Relaxed structures: TiHf5NbC7

In TiHf5NbC7, one C atom in 21 (site 2 of 7) was replaced by B or N. All runs used one cell of 42 atoms, in which the atoms and the lattice relaxed.

TiHf5NbC7 (Cm), relaxed in HSE06:
{"group": "Cm", "cell": {"a": 5.598, "b": 3.233, "c": 18.53, "beta": 95.79}, "sites": [["C", "2a", 0.0029, 0.5, 0.5087], ["C", "2a", 0.0719, 0, 0.2159], ["C", "2a", 0.1409, 0.5, 0.9227], ["C", "2a", 0.2149, 0, 0.6451], ["C", "2a", 0.2875, 0.5, 0.3625], ["C", "2a", 0.3564, 0, 0.0693], ["C", "2a", 0.4255, 0.5, 0.7765], ["Hf", "2a", 0.1446, 0, 0.4341], ["Hf", "2a", 0.214, 0.5, 0.1419], ["Hf", "2a", 0.2834, 0, 0.8499], ["Hf", "2a", 0.4293, 0, 0.2879], ["Hf", "2a", 0.4987, 0.5, 0.9959], ["Nb", "2a", 0.3591, 0.5, 0.5778], ["Ti", "2a", 0.0708, 0.5, 0.7118]]}

B substituting for C (site 2 of 7) in TiHf5NbC7 (Cm), 1 in 21, relaxed in r2SCAN:
42
Lattice="4.8693 -2.8113 0.0002 4.8693 2.8113 0.0001 -1.6225 0.9367 18.4573" pbc="T T T"
C 4.871 -0.936 1.291
C 3.246 1.875 1.291
C 6.493 1.873 1.291
Hf 1.624 0.937 2.617
Hf 4.87 0.937 2.617
Hf 8.115 0.937 2.618
C 0 0 3.987
C 3.246 0 3.987
C 6.493 0 3.987
Hf 1.623 -0.937 5.303
Hf 4.869 -0.937 5.304
Hf 3.246 1.874 5.304
C 3.246 -1.874 6.684
C 1.623 0.937 6.684
C 4.869 0.937 6.682
Hf 0 0 7.999
Hf 3.246 0 7.999
Hf 6.492 0 7.999
C 4.869 -0.933 9.366
C 3.25 1.872 9.367
C 6.488 1.872 9.366
Nb 1.623 0.938 10.653
Nb 4.869 0.937 10.667
Nb 8.115 0.937 10.653
C 0 0.002 11.893
C 3.245 -0.001 11.893
C 6.493 -0.001 11.892
Ti 4.87 -0.987 13.131
Ti 1.667 -0.913 13.131
Ti 3.204 1.899 13.131
C 3.247 -1.874 14.35
C 1.624 0.937 14.35
B 4.87 0.937 14.314
Hf 0.001 0.029 15.717
Hf 3.222 -0.015 15.718
Hf 6.519 -0.015 15.718
C 1.627 -0.936 17.053
C 4.87 -0.941 17.053
C 3.245 1.875 17.054
Hf 3.247 -1.875 18.398
Hf 1.624 0.937 18.398
Hf 4.87 0.936 18.387

B substituting for C (site 2 of 7) in TiHf5NbC7 (Cm), 1 in 21, relaxed in PBEsol:
42
Lattice="4.834 -2.7909 0.0004 4.834 2.7909 0.0002 -1.6101 0.9296 18.3168" pbc="T T T"
C 4.836 -0.93 1.277
C 3.222 1.861 1.277
C 6.446 1.859 1.277
Hf 3.223 -1.861 2.601
Hf 1.612 0.931 2.6
Hf 4.835 0.93 2.6
C 0 0 3.954
C 3.223 0 3.955
C 6.446 0 3.955
Hf 1.612 -0.93 5.269
Hf 4.834 -0.93 5.269
Hf 3.223 1.861 5.269
C 3.223 -1.86 6.633
C 1.611 0.93 6.633
C 4.834 0.93 6.632
Hf 3.223 0 7.946
Hf 6.444 0.001 7.946
Hf 4.834 2.79 7.946
C 4.834 -0.926 9.302
C 3.226 1.859 9.302
C 6.442 1.859 9.302
Nb 1.611 0.931 10.573
Nb 4.834 0.93 10.59
Nb 8.056 0.93 10.574
C 0.001 -0.001 11.812
C 3.223 0 11.812
C 6.445 0 11.812
Ti 4.836 -0.984 13.021
Ti 1.659 -0.905 13.021
Ti 3.178 1.886 13.02
C 3.224 -1.861 14.234
C 1.613 0.929 14.234
B 4.835 0.93 14.198
Hf 0.002 0.031 15.593
Hf 3.197 -0.017 15.594
Hf 6.475 -0.017 15.594
C 1.615 -0.93 16.917
C 4.836 -0.934 16.917
C 3.222 1.861 16.917
Hf 4.836 0.929 18.247
Hf 3.224 -1.862 18.258
Hf 1.613 0.929 18.258

B substituting for C (site 2 of 7) in TiHf5NbC7 (Cm), 1 in 21, relaxed in HSE06:
42
Lattice="4.8613 -2.8067 0.0001 4.8614 2.8069 0.0001 -1.6201 0.9354 18.4271" pbc="T T T"
C 4.863 -0.935 1.287
C 3.241 1.871 1.286
C 6.482 1.87 1.287
Hf 3.241 -1.872 2.611
Hf 1.621 0.936 2.611
Hf 4.862 0.935 2.611
C 0 0 3.985
C 3.241 0 3.985
C 6.482 0 3.985
Hf 1.62 -0.936 5.298
Hf 4.862 -0.935 5.298
Hf 3.241 1.871 5.298
C 3.241 -1.871 6.684
C 1.621 0.936 6.684
C 4.861 0.936 6.682
Hf 0 0 7.994
Hf 3.241 0 7.994
Hf 6.481 0 7.994
C 4.861 -0.93 9.371
C 3.246 1.869 9.371
C 6.477 1.869 9.371
Nb 1.62 0.937 10.643
Nb 8.101 0.935 10.643
Nb 4.861 0.936 10.657
C 0 0.002 11.873
C 3.239 -0.001 11.873
C 6.483 0 11.873
Ti 4.861 -0.989 13.105
Ti 1.667 -0.909 13.105
Ti 3.195 1.898 13.105
C 3.241 -1.871 14.304
C 1.621 0.935 14.304
B 4.861 0.936 14.267
Hf 0 0.028 15.683
Hf 3.217 -0.014 15.683
Hf 6.507 -0.014 15.683
C 1.624 -0.935 17.015
C 4.862 -0.939 17.016
C 3.239 1.872 17.016
Hf 3.241 -1.872 18.362
Hf 1.621 0.935 18.362
Hf 4.862 0.935 18.352

N substituting for C (site 2 of 7) in TiHf5NbC7 (Cm), 1 in 21, relaxed in r2SCAN:
42
Lattice="4.8524 -2.8016 -0.0003 4.8527 2.802 -0.0002 -1.6184 0.9344 18.4462" pbc="T T T"
C 1.617 -0.932 1.27
C 4.851 -0.934 1.27
C 3.236 1.867 1.27
Hf 3.235 -1.868 2.62
Hf 1.617 0.934 2.62
Hf 4.852 0.934 2.621
C 0 0 3.974
C 3.235 0 3.974
C 6.47 0 3.973
Hf 1.618 -0.934 5.311
Hf 4.853 -0.934 5.31
Hf 3.235 1.868 5.311
C 3.235 -1.868 6.676
C 1.617 0.934 6.676
C 4.852 0.934 6.677
Hf 3.236 0.001 8.005
Hf 6.469 0.001 8.005
Hf 4.853 2.801 8.005
C 1.622 -0.931 9.369
C 4.852 -0.939 9.369
C 3.23 1.871 9.369
Nb 3.235 -1.868 10.646
Nb 1.617 0.934 10.646
Nb 4.852 0.934 10.67
C 0 0.001 11.918
C 3.234 0 11.918
C 6.47 0 11.917
Ti 4.852 -0.957 13.118
Ti 1.637 -0.921 13.118
Ti 3.213 1.881 13.119
C 3.234 -1.867 14.342
C 1.617 0.934 14.342
N 4.852 0.935 14.385
Hf 3.24 0.004 15.682
Hf 6.463 0.004 15.682
Hf 4.851 2.796 15.682
C 1.616 -0.933 17.012
C 4.852 -0.933 17.012
C 3.234 1.868 17.012
Hf 3.234 -1.867 18.376
Hf 1.616 0.935 18.377
Hf 4.851 0.935 18.378

N substituting for C (site 2 of 7) in TiHf5NbC7 (Cm), 1 in 21, relaxed in PBEsol:
42
Lattice="4.8176 -2.7814 -0.0006 4.8179 2.7819 -0.0003 -1.6076 0.9281 18.3126" pbc="T T T"
C 1.606 -0.925 1.26
C 4.816 -0.928 1.26
C 3.213 1.854 1.26
Hf 3.211 -1.854 2.601
Hf 1.606 0.928 2.601
Hf 4.818 0.928 2.601
C 0 0 3.946
C 3.211 0 3.945
C 6.423 0 3.945
Hf 1.606 -0.927 5.276
Hf 4.818 -0.927 5.276
Hf 3.212 1.855 5.276
C 3.211 -1.854 6.629
C 1.605 0.928 6.63
C 4.817 0.928 6.63
Hf 0 0 7.956
Hf 3.212 0.001 7.956
Hf 6.423 0.001 7.955
C 1.609 -0.925 9.307
C 4.817 -0.93 9.306
C 3.208 1.857 9.307
Nb 3.211 -1.854 10.578
Nb 1.605 0.928 10.578
Nb 4.817 0.928 10.592
C -0.001 0.001 11.834
C 3.21 0 11.834
C 6.423 0.001 11.834
Ti 1.616 -0.92 13.022
Ti 4.816 -0.939 13.021
Ti 3.199 1.862 13.022
C 3.21 -1.853 14.231
C 1.605 0.928 14.231
N 4.816 0.928 14.264
Hf 3.215 0.005 15.56
Hf 6.416 0.005 15.559
Hf 4.816 2.777 15.56
C 1.604 -0.926 16.887
C 4.816 -0.926 16.887
C 3.21 1.856 16.887
Hf 3.209 -1.853 18.238
Hf 1.604 0.929 18.238
Hf 4.816 0.929 18.239

N substituting for C (site 2 of 7) in TiHf5NbC7 (Cm), 1 in 21, relaxed in HSE06:
42
Lattice="4.8435 -2.7964 -0.0002 4.8437 2.7969 -0.0001 -1.615 0.9324 18.4189" pbc="T T T"
C 1.614 -0.931 1.265
C 4.842 -0.933 1.265
C 3.23 1.864 1.265
Hf 3.229 -1.864 2.617
Hf 1.615 0.932 2.617
Hf 4.844 0.933 2.618
C 0 0 3.971
C 3.229 0 3.971
C 6.458 0 3.971
Hf 1.615 -0.932 5.307
Hf 4.844 -0.932 5.307
Hf 3.229 1.865 5.307
C 3.229 -1.864 6.676
C 1.614 0.932 6.676
C 4.843 0.933 6.677
Hf 3.23 0.001 8.001
Hf 6.458 0.001 8.001
Hf 4.844 2.796 8.001
C 1.619 -0.929 9.374
C 4.843 -0.938 9.374
C 3.224 1.868 9.374
Nb 3.229 -1.865 10.633
Nb 1.615 0.932 10.633
Nb 4.844 0.932 10.659
C 0 0.001 11.901
C 3.229 0 11.901
C 6.458 0 11.901
Ti 4.843 -0.955 13.094
Ti 1.634 -0.92 13.094
Ti 3.208 1.877 13.094
C 3.229 -1.864 14.3
C 1.614 0.932 14.3
N 4.843 0.933 14.343
Hf 3.233 0.004 15.653
Hf 6.452 0.004 15.653
Hf 4.843 2.791 15.653
C 1.614 -0.932 16.977
C 4.843 -0.932 16.977
C 3.229 1.865 16.977
Hf 3.228 -1.864 18.347
Hf 1.614 0.933 18.347
Hf 4.843 0.933 18.348
